HfPt3Se4Te4 (P3m1)

This crystal was modelled from SnPt3Se4Te4 (P3m1; itself made from PtSe2 by substitution) by replacing Sn by Hf.

Method
PBE+D3(BJ): plane-wave DFT (VASP), gave the structure

Computing times, on virtual CPUs of a shared server
Method | k-points | One run
PBE+D3(BJ) (VASP) | 9×9×2 | 8.8 min on 1 CPU
One run is the wall time to compute the 12-atom cell from scratch, at fixed geometry with those k-points, plus any analysis of its bands, orbitals and charges, which differs between methods.

The density of states is a broadened average over interpolated bands, and can be 20% or more from the value at the Fermi level itself.

Structure
The crystal is trigonal (P3m1). Its primitive cell in POSCAR format:
HfPt3Se4Te4
1.0
1.9327 -3.3476 0
1.9327 3.3476 0
0 0 21.3019
Se Hf Te Pt
4 1 4 3
Direct
0.6667 0.3333 0.3339
0.3333 0.6667 0.6707
0.6667 0.3333 0.5683
0.6667 0.3333 0.786
0 0 0.9934
0.3333 0.6667 0.2074
0.6667 0.3333 0.0781
0.3333 0.6667 0.4424
0.3333 0.6667 0.9092
0 0 0.2741
0 0 0.5082
0 0 0.7283

Properties
Formation energy (eV/atom): PBE+D3(BJ) gives −0.477
Volume per atom (Å³): PBE+D3(BJ) gives 22.97
Density of states within 0.4 eV of E_F (states/eV per atom): PBE+D3(BJ) gives 0.30

It has no band gap in PBE+D3(BJ), and the states at the Fermi level are mainly Pt d, Te p and Se p. Local-orbital optB88-vdW in the program CP2K disagrees on the volume per atom, giving 25.57 Å³.